Relaxed structures: YSc2N3

In YSc2N3, every Sc atom was replaced by Al, Ga or In. Each began in the structure of YSc2N3, and the atoms and the lattice relaxed within its symmetry.

YIn2N3 (Immm), held on the lattice of YSc2N3, relaxed in PBE (VASP):
{"group": "Immm", "cell": {"a": 3.284, "b": 4.676, "c": 9.874}, "sites": [["In", "4i", 0, 0, 0.3322], ["N", "2d", 0, 0.5, 0], ["N", "4j", 0, 0.5, 0.329], ["Y", "2a", 0, 0, 0]]}
